Relaxed structures: LaYO3

In LaYO3, every Y atom was replaced by Al, Sc or Lu. Each began in the structure of LaYO3, and the atoms and the lattice relaxed within its symmetry.

LaYO3 (P-3m1), relaxed in PBEsol (VASP):
{"group": "P-3m1", "cell": {"a": 3.776, "c": 11.825}, "sites": [["La", "2d", "1/3", "2/3", 0.3649], ["O", "2c", 0, 0, 0.2363], ["O", "2d", "1/3", "2/3", 0.0718], ["O", "2d", "1/3", "2/3", 0.5745], ["Y", "2d", "1/3", "2/3", 0.8823]]}

LaAlO3 (P-3m1), unstable to distortion according to a learned potential, relaxed in PBEsol (VASP):
{"group": "P-3m1", "cell": {"a": 3.58, "c": 11.239}, "sites": [["Al", "2d", "1/3", "2/3", 0.9025], ["La", "2d", "1/3", "2/3", 0.3477], ["O", "2c", 0, 0, 0.2089], ["O", "2d", "1/3", "2/3", 0.0677], ["O", "2d", "1/3", "2/3", 0.5779]]}

LaScO3 (P-3m1), unstable to distortion according to a learned potential, relaxed in PBEsol (VASP):
{"group": "P-3m1", "cell": {"a": 3.68, "c": 11.46}, "sites": [["La", "2d", "1/3", "2/3", 0.3561], ["O", "2c", 0, 0, 0.2216], ["O", "2d", "1/3", "2/3", 0.0694], ["O", "2d", "1/3", "2/3", 0.5767], ["Sc", "2d", "1/3", "2/3", 0.8921]]}

LaLuO3 (P-3m1), relaxed in PBEsol (VASP):
{"group": "P-3m1", "cell": {"a": 3.744, "c": 11.741}, "sites": [["La", "2d", "1/3", "2/3", 0.3625], ["Lu", "2d", "1/3", "2/3", 0.8846], ["O", "2c", 0, 0, 0.2322], ["O", "2d", "1/3", "2/3", 0.0714], ["O", "2d", "1/3", "2/3", 0.575]]}

LaScO3 (P-3m1), held on the lattice of LaYO3, relaxed in PBEsol (VASP):
{"group": "P-3m1", "cell": {"a": 3.776, "c": 11.825}, "sites": [["La", "2d", "1/3", "2/3", 0.3576], ["O", "2c", 0, 0, 0.2221], ["O", "2d", "1/3", "2/3", 0.0667], ["O", "2d", "1/3", "2/3", 0.5795], ["Sc", "2d", "1/3", "2/3", 0.8948]]}
